Relaxed structures from a DFT study of Si (Fd-3m) with N on 0.781% of the Si sites (3.9×10²⁰ cm⁻³); periodic array of neutral dopants, at the undoped r2SCAN lattice

They can include metastable forms, forms that only their symmetry keeps from distorting, and reference structures, such as a clean host or a free molecule. Many lattices were held, and may come from another functional.

A doped cell (1 N and 127 Si atoms, net moment 1 μB), relaxed in r2SCAN on the undoped crystal's lattice:
128
Lattice="0 10.8887 10.8887 10.8887 0 10.8887 10.8887 10.8887 0" pbc="T T T"
Si 3.411 3.284 0.581
Si 0.692 0.643 0.669
Si 6.111 6.109 0.683
Si 8.82 8.827 0.701
Si 3.394 0.672 3.401
Si 0.692 3.4 3.389
Si 6.12 3.398 3.406
Si 3.399 6.123 3.405
Si 8.838 6.116 3.412
Si 6.111 8.845 3.418
Si 11.549 8.827 3.43
Si 8.869 11.567 3.381
Si 4.759 4.762 4.766
Si 7.479 7.482 4.771
Si 10.195 10.205 4.775
Si 12.928 12.926 4.763
Si 6.123 0.676 6.127
Si 3.398 3.4 6.127
Si 8.844 3.398 6.13
Si 0.692 6.139 6.128
Si 6.12 6.122 6.13
Si 11.567 6.109 6.139
Si 8.831 8.845 6.139
Si 14.289 8.843 6.126
Si 6.162 11.589 6.088
Si 11.565 11.566 6.126
Si 8.868 14.305 6.112
Si 3.411 8.946 6.243
Si 7.484 4.762 7.49
Si 4.76 7.484 7.49
Si 10.204 7.482 7.488
Si 7.466 10.22 7.486
Si 12.928 10.206 7.487
Si 10.207 12.932 7.484
Si 15.65 12.928 7.488
Si 12.928 15.653 7.49
Si 11.669 3.284 8.839
Si 14.294 6.117 8.844
Si 11.567 8.844 8.848
Si 17.012 8.843 8.85
Si 6.007 8.946 8.839
Si 8.839 11.572 8.844
Si 14.289 11.567 8.849
Si 6.162 14.329 8.827
Si 11.565 14.29 8.85
Si 8.869 17.035 8.849
Si 8.849 0.672 8.856
Si 6.123 3.4 8.852
Si 3.394 6.127 8.856
Si 8.845 6.123 8.851
Si 0.692 8.858 8.884
N 3.078 11.244 9.172
Si 4.432 10.35 10.067
Si 10.262 4.715 10.194
Si 7.437 7.539 10.194
Si 12.933 7.481 10.205
Si 10.204 10.211 10.205
Si 15.651 10.206 10.21
Si 7.466 12.93 10.196
Si 12.928 12.929 10.21
Si 18.375 12.926 10.21
Si 10.195 15.641 10.211
Si 15.648 15.653 10.21
Si 12.905 18.348 10.234
Si 6.007 11.577 11.47
Si 8.861 3.4 11.557
Si 6.122 6.139 11.557
Si 11.575 6.113 11.563
Si 14.29 8.844 11.572
Si 3.366 8.858 11.558
Si 8.836 8.853 11.563
Si 11.567 11.568 11.572
Si 17.012 11.566 11.573
Si 8.831 14.278 11.572
Si 14.289 14.29 11.573
Si 11.549 16.987 11.589
Si 12.945 4.715 12.877
Si 10.211 7.489 12.927
Si 15.65 7.482 12.934
Si 7.437 10.222 12.877
Si 12.933 10.211 12.935
Si 18.364 10.205 12.943
Si 4.76 12.927 12.932
Si 10.204 12.928 12.934
Si 15.654 12.932 12.932
Si 21.122 12.929 12.906
Si 7.479 15.645 12.934
Si 12.927 15.641 12.943
Si 18.389 15.666 12.908
Si 10.196 18.362 12.943
Si 15.652 18.399 12.906
Si 12.905 21.071 12.957
Si 8.853 6.13 14.286
Si 6.122 8.859 14.277
Si 11.575 8.853 14.303
Si 8.845 11.566 14.293
Si 14.294 11.572 14.3
Si 11.567 14.278 14.307
Si 17.027 14.305 14.271
Si 14.289 17.035 14.269
Si 18.409 12.953 15.618
Si 15.675 15.687 15.618
Si 21.119 15.666 15.639
Si 18.389 18.397 15.639
Si 12.945 7.539 15.701
Si 10.262 10.222 15.701
Si 15.652 10.22 15.673
Si 7.484 12.926 15.655
Si 12.942 12.93 15.673
Si 10.204 15.645 15.66
Si 12.927 18.362 15.664
Si 15.648 21.095 15.652
Si 8.861 8.859 17.017
Si 14.311 14.329 16.976
Si 17.027 17.034 17
Si 11.669 11.577 17.132
Si 15.772 13.05 18.255
Si 10.206 12.927 18.378
Si 12.942 15.632 18.375
Si 18.409 15.687 18.352
Si 15.654 18.373 18.373
Si 21.122 18.399 18.376
Si 18.375 21.095 18.379
Si 13.072 10.35 18.706
Si 13.072 12.599 20.955
Si 15.652 15.632 21.085
Si 18.364 18.362 21.1
Si 21.07 21.071 21.123

A doped cell (1 N and 127 Si atoms), relaxed in r2SCAN on the undoped crystal's lattice:
128
Lattice="0 10.8887 10.8887 10.8887 0 10.8887 10.8887 10.8887 0" pbc="T T T"
Si 0.748 0.674 0.613
Si 3.41 3.335 0.613
Si 6.126 6.124 0.681
Si 8.848 8.846 0.681
Si 3.403 0.681 3.396
Si 0.683 3.4 3.396
Si 6.126 3.403 3.401
Si 3.4 6.125 3.403
Si 8.847 6.125 3.403
Si 6.126 8.846 3.404
Si 11.568 8.846 3.401
Si 8.847 11.572 3.403
Si 4.764 4.765 4.762
Si 7.487 7.485 4.763
Si 10.207 10.208 4.762
Si 12.931 12.929 4.761
Si 6.126 0.681 6.124
Si 3.403 3.404 6.124
Si 8.848 3.403 6.124
Si 0.683 6.132 6.127
Si 6.126 6.126 6.124
Si 11.568 6.124 6.124
Si 8.846 8.846 6.124
Si 14.291 8.846 6.124
Si 11.568 11.569 6.124
Si 8.84 14.289 6.127
Si 3.41 8.914 6.192
Si 6.058 11.562 6.192
Si 7.487 4.765 7.486
Si 4.766 7.491 7.484
Si 10.207 7.485 7.486
Si 7.481 10.206 7.484
Si 12.93 10.208 7.485
Si 10.206 12.929 7.487
Si 15.653 12.931 7.485
Si 12.931 15.655 7.487
Si 8.854 0.681 8.847
Si 11.636 3.335 8.84
Si 6.126 3.404 8.847
Si 3.403 6.132 8.847
Si 8.847 6.125 8.85
Si 14.291 6.118 8.847
Si 11.568 8.846 8.847
Si 17.015 8.846 8.847
Si 6.058 8.914 8.84
N 3.403 11.569 8.847
Si 8.84 11.569 8.847
Si 14.291 11.569 8.847
Si 11.568 14.292 8.847
Si 8.847 17.014 8.845
Si 0.748 8.914 8.854
Si 6.058 14.224 8.854
Si 4.582 10.389 10.027
Si 10.241 4.731 10.205
Si 7.454 7.518 10.205
Si 12.931 7.483 10.207
Si 10.206 10.209 10.207
Si 15.653 10.208 10.209
Si 7.481 12.933 10.211
Si 12.93 12.931 10.209
Si 18.377 12.929 10.207
Si 10.207 15.654 10.208
Si 15.651 15.655 10.207
Si 12.928 18.38 10.211
Si 3.396 8.914 11.502
Si 6.058 11.576 11.502
Si 8.854 3.4 11.567
Si 6.122 6.132 11.567
Si 11.572 6.118 11.567
Si 8.84 8.85 11.567
Si 14.291 8.846 11.57
Si 11.568 11.569 11.57
Si 17.015 11.569 11.57
Si 8.846 14.292 11.57
Si 14.291 14.292 11.57
Si 11.568 17.015 11.57
Si 12.934 4.731 12.898
Si 10.207 7.485 12.931
Si 15.652 7.485 12.932
Si 7.454 10.212 12.898
Si 12.931 10.209 12.933
Si 18.376 10.208 12.932
Si 4.766 12.933 12.925
Si 10.207 12.93 12.932
Si 15.651 12.929 12.933
Si 21.129 12.927 12.898
Si 7.487 15.653 12.931
Si 12.931 15.654 12.932
Si 18.375 15.653 12.931
Si 10.207 18.374 12.931
Si 15.649 18.407 12.898
Si 12.928 21.094 12.925
Si 8.847 6.125 14.291
Si 6.122 8.85 14.285
Si 11.572 8.85 14.298
Si 8.847 11.567 14.291
Si 14.291 11.569 14.298
Si 11.568 14.292 14.293
Si 17.011 14.289 14.298
Si 14.294 17.014 14.291
Si 15.651 21.098 15.65
Si 12.934 7.518 15.685
Si 10.241 10.212 15.685
Si 15.655 10.206 15.658
Si 7.487 12.93 15.651
Si 12.928 12.933 15.658
Si 18.342 12.927 15.685
Si 15.649 15.62 15.685
Si 10.207 15.653 15.652
Si 21.096 15.653 15.652
Si 12.931 18.373 15.651
Si 18.375 18.374 15.652
Si 8.854 8.85 17.016
Si 17.011 17.007 17.016
Si 11.636 11.576 17.081
Si 14.285 14.224 17.081
Si 10.214 12.933 18.372
Si 12.928 15.647 18.372
Si 18.342 15.62 18.378
Si 15.651 18.372 18.376
Si 21.129 18.407 18.378
Si 18.377 21.098 18.376
Si 13.112 10.389 18.556
Si 15.471 12.749 18.556
Si 13.112 12.749 20.916
Si 15.655 15.647 21.099
Si 18.376 18.373 21.097
Si 21.102 21.094 21.099
